Relaxed structures: PbSe3

In PbSe3, every Pb atom was replaced by Si or Ge. Each began in the structure of PbSe3, and the atoms and the lattice relaxed within its symmetry.

PbSe3 (P21/m), unstable to distortion according to a learned potential, relaxed in rev-vdW-DF2 (VASP):
{"group": "P2_1/m", "cell": {"a": 6.076, "b": 4.229, "c": 9.504, "beta": 106.32}, "sites": [["Pb", "2e", 0.218, 0.75, 0.4145], ["Se", "2e", 0.0359, 0.75, 0.8496], ["Se", "2e", 0.267, 0.25, 0.0617], ["Se", "2e", 0.3134, 0.25, 0.6321]]}

PbSe3 (P21/m), unstable to distortion according to a learned potential, relaxed in vdW-DF2 (VASP):
{"group": "P2_1/m", "cell": {"a": 6.339, "b": 4.439, "c": 10.231, "beta": 106.77}, "sites": [["Pb", "2e", 0.217, 0.75, 0.4171], ["Se", "2e", 0.0307, 0.75, 0.8543], ["Se", "2e", 0.264, 0.25, 0.0626], ["Se", "2e", 0.3109, 0.25, 0.6197]]}

PbSe3 (P21/m), unstable to distortion according to a learned potential, relaxed in LDA (SIESTA):
{"group": "P2_1/m", "cell": {"a": 5.945, "b": 4.201, "c": 9.156, "beta": 106.99}, "sites": [["Pb", "2e", 0.2152, 0.75, 0.4142], ["Se", "2e", 0.0374, 0.75, 0.8442], ["Se", "2e", 0.2794, 0.25, 0.0644], ["Se", "2e", 0.3213, 0.25, 0.6418]]}

SiSe3 (P21/m), unstable to distortion according to a learned potential, relaxed in rev-vdW-DF2 (VASP):
{"group": "P2_1/m", "cell": {"a": 6.17, "b": 3.436, "c": 9.487, "beta": 106.21}, "sites": [["Se", "2e", 0.1633, 0.25, 0.232], ["Se", "2e", 0.2584, 0.25, 0.6005], ["Se", "2e", 0.3563, 0.75, 0.9526], ["Si", "2e", 0.1271, 0.75, 0.397]]}

SiSe3 (P21/m), unstable to distortion according to a learned potential, relaxed in vdW-DF2 (VASP):
{"group": "P2_1/m", "cell": {"a": 6.556, "b": 3.559, "c": 10.089, "beta": 105.66}, "sites": [["Se", "2e", 0.1597, 0.25, 0.2405], ["Se", "2e", 0.2458, 0.25, 0.5934], ["Se", "2e", 0.3646, 0.75, 0.9562], ["Si", "2e", 0.1191, 0.75, 0.3949]]}

SiSe3 (P21/m), unstable to distortion according to a learned potential, relaxed in LDA (SIESTA):
{"group": "P2_1/m", "cell": {"a": 6.04, "b": 3.42, "c": 9.148, "beta": 106.51}, "sites": [["Se", "2e", 0.1661, 0.25, 0.2227], ["Se", "2e", 0.2644, 0.25, 0.6062], ["Se", "2e", 0.3473, 0.75, 0.9505], ["Si", "2e", 0.1332, 0.75, 0.3963]]}

GeSe3 (P21/m), relaxed in r2SCAN+rVV10 (VASP):
{"group": "P2_1/m", "cell": {"a": 5.632, "b": 3.913, "c": 9.356, "beta": 106.68}, "sites": [["Ge", "2e", 0.1863, 0.75, 0.4124], ["Se", "2e", 0.1706, 0.25, 0.1643], ["Se", "2e", 0.2329, 0.75, 0.9383], ["Se", "2e", 0.288, 0.25, 0.6048]]}

GeSe3 (P21/m), relaxed in rev-vdW-DF2 (VASP):
{"group": "P2_1/m", "cell": {"a": 5.643, "b": 3.938, "c": 9.344, "beta": 107.45}, "sites": [["Ge", "2e", 0.1896, 0.75, 0.4131], ["Se", "2e", 0.1771, 0.25, 0.1655], ["Se", "2e", 0.2352, 0.75, 0.9378], ["Se", "2e", 0.2944, 0.25, 0.6103]]}

GeSe3 (P21/m), relaxed in vdW-DF2 (VASP):
{"group": "P2_1/m", "cell": {"a": 6.046, "b": 4.14, "c": 10.116, "beta": 106.88}, "sites": [["Ge", "2e", 0.2406, 0.75, 0.422], ["Se", "2e", 0.0161, 0.75, 0.8439], ["Se", "2e", 0.2819, 0.25, 0.0633], ["Se", "2e", 0.3223, 0.25, 0.6049]]}

GeSe3 (P21/m), relaxed in LDA (SIESTA):
{"group": "P2_1/m", "cell": {"a": 5.505, "b": 3.878, "c": 9.092, "beta": 107.29}, "sites": [["Ge", "2e", 0.1954, 0.75, 0.4087], ["Se", "2e", 0.1799, 0.25, 0.1731], ["Se", "2e", 0.2529, 0.75, 0.9366], ["Se", "2e", 0.2985, 0.25, 0.6153]]}
